Crystal record: La2PdPt (Amm2)

La2PdPt was modelled from La2PdCu (Amm2) by replacing Cu by Pt.

Method
The geometry is from r2SCAN (our DFT code, 500 eV cutoff) under symmetry constraints. Values from PBEsol (our DFT code) follow a separate relaxation.

Computing times, on virtual CPUs of a shared AMD EPYC server
Method | k-points | One run
r2SCAN (our DFT code) | 9×11×11 | 2 min on 1 CPU
PBEsol (our DFT code) | 9×11×11 | 82 s on 1 CPU
mBEEF (VASP) | 9×11×11 | not given
HSE06 (our DFT code) | 7×9×9 | 95 s on 6 CPUs
HSEsol (our DFT code) | 7×9×9 | 94 s on 6 CPUs
One run is the wall time to compute the 4-atom cell from scratch, at fixed geometry with those k-points, plus any analysis of its bands, orbitals and charges, which differs between methods.

The plasma energy is the unscreened one, from the bands' slopes on the Fermi surface, which was sampled on a fine grid of its own, and not on the k-mesh. It is not the plasmon's energy, which is shifted by transitions between bands. Among metals that have been measured, Drude fits to optical data mostly come within 10% of such values for simple and noble metals. They are up to about 40% lower for transition metals and their compounds, and lower still for strongly correlated ones. The mean over directions is a root mean square. Spin-orbit coupling can matter with Pt: in tests on metals with 5d elements, it lowered the plasma energy by 5% typically and 17% at most. The resistivity is only the part that phonons cause in a perfect, ordered crystal, by the Boltzmann equation with harmonic phonons and no thermal expansion. In tests, half of 74 compounds measured 1.1 to 2 times r2SCAN's value, or 1.2 to 2.1 times PBEsol's, in part from their defects. A quarter measured more, carbides often several times as much, and a few about a third less than was computed. Spin-orbit coupling is left out, and can matter with Pt: in tests with Ta, W, Re, Ir and Pt, leaving it out put the resistivity 4 to 36% low. The mean over directions is the inverse of the mean conductivity, and is near a polycrystal's value.

Structure
The crystal is orthorhombic (Amm2). Its primitive cell in fractional coordinates:
a, b, c = 4.586, 5.909, 5.909 Å; α, β, γ = 39.44°, 90°, 90°
Pt 0.5 0.4537 0.4537
Pd 0 0.2744 0.2744
La 0 0.9981 0.9981
La 0.5 0.7285 0.7285

Properties
Property | r2SCAN | PBEsol
Formation energy (eV/atom) | −1.073 | −0.944
Volume per atom (Å³) | 25.43 | 24.42
Resistivity from phonons at 300 K (mean over directions), in μΩ cm | 21.6 | 18.9
Drude plasma energy (mean over directions), in eV | 4.95 | 4.95

It has no band gap in r2SCAN. It has none in HSE06 or HSEsol either. MS2 in the program GPAW has no result, as it didn't converge within the allowed steps.

Stability
At 0 K, r2SCAN finds no imaginary vibration in a supercell of 192 atoms, though the machine-learned potential PET-OMAD-S finds it unstable against strain.